Relaxed structures: Hf2SnSe6

In Hf2SnSe6, one Se atom in 24 (site 1 of 3) was replaced by N, P or As. All runs used one cell of 36 atoms, in which the atoms and the lattice relaxed.

Hf2SnSe6 (P-3m1), relaxed in PBE+D3(BJ):
{"group": "P-3m1", "cell": {"a": 3.762, "c": 18.265}, "sites": [["Hf", "2c", 0, 0, 0.3341], ["Se", "2d", "1/3", "2/3", 0.0885], ["Se", "2d", "1/3", "2/3", 0.4199], ["Se", "2d", "1/3", "2/3", 0.7518], ["Sn", "1a", 0, 0, 0]]}

N substituting for Se (site 1 of 3) in Hf2SnSe6 (P-3m1), 1 in 24, spin-polarized, relaxed in PBE+D3(BJ):
{"group": "P3m1", "cell": {"a": 7.482, "c": 18.078}, "sites": [["Hf", "1c", "2/3", "1/3", 0.3316], ["Hf", "1c", "2/3", "1/3", 0.6631], ["Hf", "3d", 0.1507, 0.3014, 0.329], ["Hf", "3d", 0.1667, 0.3335, 0.6643], ["N", "1a", 0, 0, 0.2915], ["Se", "1a", 0, 0, 0.5774], ["Se", "1a", 0, 0, 0.9098], ["Se", "1b", "1/3", "2/3", 0.0892], ["Se", "1b", "1/3", "2/3", 0.4128], ["Se", "1b", "1/3", "2/3", 0.7518], ["Se", "3d", 0.0005, 0.5003, 0.246], ["Se", "3d", 0.0018, 0.5009, 0.5768], ["Se", "3d", 0.3298, 0.1649, 0.0903], ["Se", "3d", 0.3343, 0.1671, 0.7512], ["Se", "3d", 0.341, 0.1705, 0.4219], ["Se", "3d", 0.5013, 0.0025, 0.9109], ["Sn", "1c", "2/3", "1/3", 0.0024], ["Sn", "3d", 0.1666, 0.3332, 0.9998]]}

P substituting for Se (site 1 of 3) in Hf2SnSe6 (P-3m1), 1 in 24, spin-polarized, relaxed in PBE+D3(BJ):
{"group": "P3m1", "cell": {"a": 7.512, "c": 18.031}, "sites": [["Hf", "1c", "2/3", "1/3", 0.3326], ["Hf", "1c", "2/3", "1/3", 0.665], ["Hf", "3d", 0.1623, 0.3247, 0.3307], ["Hf", "3d", 0.1667, 0.3334, 0.6654], ["P", "1a", 0, 0, 0.2514], ["Se", "1a", 0, 0, 0.5786], ["Se", "1a", 0, 0, 0.9118], ["Se", "1b", "1/3", "2/3", 0.0909], ["Se", "1b", "1/3", "2/3", 0.4173], ["Se", "1b", "1/3", "2/3", 0.7526], ["Se", "3d", 0.0006, 0.5003, 0.5783], ["Se", "3d", 0.3302, 0.1651, 0.0921], ["Se", "3d", 0.3337, 0.1669, 0.7523], ["Se", "3d", 0.3354, 0.1677, 0.4202], ["Se", "3d", 0.5009, 0.0018, 0.9125], ["Se", "3d", 0.5009, 0.0018, 0.2455], ["Sn", "1c", "2/3", "1/3", 0.0039], ["Sn", "3d", 0.1666, 0.3332, 0.0016]]}

As substituting for Se (site 1 of 3) in Hf2SnSe6 (P-3m1), 1 in 24, spin-polarized, relaxed in PBE+D3(BJ):
{"group": "P3m1", "cell": {"a": 7.519, "c": 18.047}, "sites": [["As", "1a", 0, 0, 0.2439], ["Hf", "1c", "2/3", "1/3", 0.333], ["Hf", "1c", "2/3", "1/3", 0.6654], ["Hf", "3d", 0.1643, 0.3286, 0.3318], ["Hf", "3d", 0.1667, 0.3333, 0.6656], ["Se", "1a", 0, 0, 0.5789], ["Se", "1a", 0, 0, 0.9122], ["Se", "1b", "1/3", "2/3", 0.0909], ["Se", "1b", "1/3", "2/3", 0.4182], ["Se", "1b", "1/3", "2/3", 0.7526], ["Se", "3d", 0.0004, 0.5002, 0.5787], ["Se", "3d", 0.3314, 0.1657, 0.0918], ["Se", "3d", 0.3336, 0.1668, 0.7525], ["Se", "3d", 0.3345, 0.1673, 0.4201], ["Se", "3d", 0.5004, 0.0007, 0.9125], ["Se", "3d", 0.5009, 0.0018, 0.2459], ["Sn", "1c", "2/3", "1/3", 0.0029], ["Sn", "3d", 0.1666, 0.3332, 0.0018]]}
